Crystal record: SnSb2Se2Te2 (R-3m)

The starting structure is that of GeSb2Te4 (R-3m), with half of the Te replaced by Se and Ge replaced by Sn in one ordered arrangement.

How was it computed?
We optimised the atoms and lattice with plane-wave r2SCAN in VASP, keeping the symmetry. For comparison we relaxed it with PBEsol (VASP) and the machine-learned potential PET-OMat-S.

Computing times, on virtual CPUs of a shared Intel Xeon server
Method | k-points | One run
r2SCAN (VASP) | 9×9×9 | 4.9 min on 2 CPUs
PBEsol (VASP) | 9×9×9 | 4.2 min on 1 CPU
SCAN (VASP) | 9×9×9 | 11 min on 1 CPU
PET-OMat-S | n/a | under 1 s on 1 CPU
One run is the wall time to compute the 7-atom cell from scratch, at fixed geometry with those k-points, plus any analysis of its bands, orbitals and charges, which differs between methods.

The density of states is a broadened average over interpolated bands, and can be 20% or more from the value at the Fermi level itself.

Where are the atoms?
The crystal is trigonal (R-3m). Its primitive cell in POSCAR format:
SnSb2Se2Te2
1.0
-4.2569 0 0
-2.1285 3.6866 0
0 -2.4577 -12.7642
Se Sn Sb Te
2 1 2 2
Direct
0.2914 0.4172 0.1258
0.7086 0.5828 0.8742
0 0 0
0.1398 0.7203 0.5805
0.8602 0.2797 0.4195
0.4284 0.1431 0.7147
0.5716 0.8569 0.2853

What does the calculation predict?
Formation energy (eV/atom): r2SCAN gives −0.098, PBEsol gives −0.140, PET-OMat-S gives −0.118
Volume per atom (Å³): r2SCAN gives 28.62, PBEsol gives 27.72, PET-OMat-S gives 28.99
Bulk modulus (GPa): PET-OMat-S gives 47
Density of states at E_F (states/eV per atom): r2SCAN gives 0.30, PBEsol gives 0.22
Shear modulus (GPa): PET-OMat-S gives 16
Debye temperature from elasticity (K): PET-OMat-S gives 175
Highest phonon at Γ (cm⁻¹): PET-OMat-S gives 169

It has no band gap in r2SCAN, and the states at the Fermi level are mainly Te p, Se p and Sb p.

What is known of its stability?
At 0 K, local-orbital LDA in the program CP2K finds no imaginary vibration at the zone centre.